Relaxed structures: InAlO3

One point defect at a time was put into InAlO3: O vacancy (next to 2 Al); Al vacancy; In vacancy. The perfect cell has 40 atoms. Its lattice was held, and the atoms relaxed.

A neutral O vacancy (next to 2 Al) in InAlO3 (R32), 40-atom cell, relaxed in PBEsol (VASP):
{"group": "C2", "cell": {"a": 10.875, "b": 10.384, "c": 7.518, "beta": 93.66}, "sites": [["Al", "4c", 0.1038, 0.9972, 0.8973], ["Al", "4c", 0.104, 0.4987, 0.8987], ["Al", "4c", 0.1437, 0.7478, 0.6062], ["Al", "4c", 0.1671, 0.2599, 0.6154], ["In", "4c", 0.0999, 0.0141, 0.4071], ["In", "4c", 0.1067, 0.4968, 0.3908], ["In", "4c", 0.1386, 0.7509, 0.1086], ["In", "4c", 0.1432, 0.2481, 0.1067], ["O", "2a", 0, 0.3638, 0], ["O", "2a", 0, 0.8651, 0], ["O", "2b", 0, 0.6659, 0.5], ["O", "4c", 0.0668, 0.5668, 0.1354], ["O", "4c", 0.0677, 0.0659, 0.1352], ["O", "4c", 0.087, 0.4142, 0.6708], ["O", "4c", 0.0973, 0.9066, 0.6839], ["O", "4c", 0.1671, 0.6627, 0.833], ["O", "4c", 0.1679, 0.1666, 0.8292], ["O", "4c", 0.1699, 0.3091, 0.3725], ["O", "4c", 0.1741, 0.8277, 0.3655], ["O", "4c", 0.2435, 0.6189, 0.4938], ["O", "4c", 0.2485, 0.4164, 0.9991]]}

A neutral Al vacancy in InAlO3 (R32), 40-atom cell, spin-polarized, relaxed in PBEsol (VASP):
{"group": "R3", "cell": {"a": 10.384, "c": 13.609}, "sites": [["Al", "3a", 0, 0, 0.6042], ["Al", "9b", 0.0004, 0.5017, 0.3962], ["Al", "9b", 0.008, 0.5047, 0.6017], ["In", "3a", 0, 0, 0.1034], ["In", "3a", 0, 0, 0.8841], ["In", "9b", 0.0067, 0.4983, 0.8918], ["In", "9b", 0.0173, 0.5105, 0.105], ["O", "9b", 0.0013, 0.6619, 0.6689], ["O", "9b", 0.006, 0.3694, 0.4956], ["O", "9b", 0.0071, 0.1675, 0.6686], ["O", "9b", 0.025, 0.8261, 0.8318], ["O", "9b", 0.1405, 0.1389, 0.5165], ["O", "9b", 0.1449, 0.4732, 0.9964], ["O", "9b", 0.1667, 0.0044, 0.9972], ["O", "9b", 0.1695, 0.7003, 0.8341]]}
